Relaxed structures: AlP

Hydrostatic pressure was applied to AlP. The atoms and the lattice relaxed at each pressure.

AlP (P63mc), at 2 GPa, relaxed in PBEsol (VASP):
{"group": "P6_3mc", "cell": {"a": 3.833, "c": 6.294}, "sites": [["Al", "2b", "1/3", "2/3", 0.0001], ["P", "2b", "1/3", "2/3", 0.3749]]}

AlP (P63mc), at 2 GPa, relaxed in rSCAN (VASP):
{"group": "P6_3mc", "cell": {"a": 3.831, "c": 6.297}, "sites": [["Al", "2b", "1/3", "2/3", 0.0002], ["P", "2b", "1/3", "2/3", 0.3748]]}

AlP (P63mc), at 4 GPa, relaxed in PBEsol (VASP):
{"group": "P6_3mc", "cell": {"a": 3.807, "c": 6.252}, "sites": [["Al", "2b", "1/3", "2/3", 0.0002], ["P", "2b", "1/3", "2/3", 0.3748]]}

AlP (P63mc), at 4 GPa, relaxed in rSCAN (VASP):
{"group": "P6_3mc", "cell": {"a": 3.806, "c": 6.257}, "sites": [["Al", "2b", "1/3", "2/3", 0.0003], ["P", "2b", "1/3", "2/3", 0.3747]]}

AlP (P63mc), at 8 GPa, relaxed in PBEsol (VASP):
{"group": "P6_3mc", "cell": {"a": 3.761, "c": 6.18}, "sites": [["Al", "2b", "1/3", "2/3", 0.0003], ["P", "2b", "1/3", "2/3", 0.3747]]}

AlP (P63mc), at 8 GPa, relaxed in LDA (ABINIT):
{"group": "P6_3mc", "cell": {"a": 3.732, "c": 6.137}, "sites": [["Al", "2b", "1/3", "2/3", 0.0004], ["P", "2b", "1/3", "2/3", 0.3746]]}

AlP (P63mc), at 8 GPa, relaxed in rSCAN (VASP):
{"group": "P6_3mc", "cell": {"a": 3.762, "c": 6.187}, "sites": [["Al", "2b", "1/3", "2/3", 0.0004], ["P", "2b", "1/3", "2/3", 0.3746]]}
